Orthorhombic HoMnGe from first principles

The starting structure is Materials Project mp-21378.

VASP relaxed the atoms and the lattice in PBE, with PBE PAW potentials (Mn_pv, Ge_d, Ho_3), a 520 eV cutoff, Gaussian smearing of 0.1 eV and 4×7×3 k-points along the computed cell's own vectors. The spins are collinear and spin–orbit coupling is left out, so no moment has an orbital part. An atom's moment is the part within a sphere round it, so the atoms' moments needn't add up to the cell's. In a test, such moments on V to Ni lay typically 0.2 to 0.4 μB from measured ordered moments. In a test, a search of spin orders like the one below ended with antiparallel spins for three in four known antiferromagnets, and with parallel ones for seven in eight ferromagnets.

Computing times, on virtual CPUs of a shared Intel Xeon server
Method | k-points | Work | Runs | Total CPU time
PBE (VASP) | 4×7×3 | 1 cell of 12 atoms, relaxed | 11 | 9.5 h
A total includes any relaxation, mostly from another method's geometry, and further runs for band edges, spin states, other properties or references, whose cells and meshes can differ.

The 4f electrons of Ho are frozen in the core, as in Ho³⁺, so no computed moment includes theirs. By Hund's rules the free ion has 10 μB, from spin and orbit together, and a crystal's field can lower that. The PBE formation energy is against the pure elements, each relaxed by the same method, and has no fitted corrections. In a test on known compounds, such values lay typically 0.05 eV per atom from measured enthalpies, and over 0.18 in one case of ten. It doesn't show whether the crystal is stable against other compounds.

The crystal is orthorhombic (Pnma). Its 12-atom cell in fractional coordinates:
a, b, c = 7.001, 4.129, 7.92 Å; α, β, γ = 90°, 90°, 90°
Mn 0.3595 0.75 0.5602
Mn 0.1405 0.25 0.0602
Mn 0.8595 0.75 0.9398
Mn 0.6405 0.25 0.4398
Ge 0.277 0.25 0.3827
Ge 0.223 0.75 0.8827
Ge 0.777 0.25 0.1173
Ge 0.723 0.75 0.6173
Ho 0.5184 0.25 0.8157
Ho 0.4816 0.75 0.1843
Ho 0.0184 0.25 0.6843
Ho 0.9816 0.75 0.3157

Spin moments in μB, without the 4f electrons of Ho, in the same order of atoms:
PBE: 3.19 −3.19 3.19 −3.19 0.00 0.00 0.00 0.00 −0.08 0.08 −0.08 0.08

Net spin moment of the 12-atom cell, without the 4f electrons of Ho: PBE gives 0.00 μB
Formation energy: PBE gives −0.532 eV/atom
Volume: PBE gives 19.08 Å³ per atom

In PBE the state given has antiparallel spins that cancel, and no gap or one of under 0.1 eV. Its spins started with sizes of 4 μB on Mn. The crystal was first relaxed from a start with parallel spins, and two other patterns of signs were then tried at that geometry. The lower lay 122 meV per atom of Mn below the first state, so it was relaxed in its turn and is the one given. The first had parallel spins, with a net moment of 10.94 μB for this cell. An order that wasn't tried may lie lower. The relaxation kept the symmetry of the atoms and their starting spins. Any distortions of under 0.02 Å were then averaged out.

The measured lattice constant a is 7.006 Å (Klosek et al., 2003), while PBE gives 7.001 Å. The measured lattice constant b is 4.091 Å (Klosek et al., 2003), while PBE gives 4.129 Å. The measured lattice constant c is 8.104 Å (Klosek et al., 2003), while PBE gives 7.920 Å.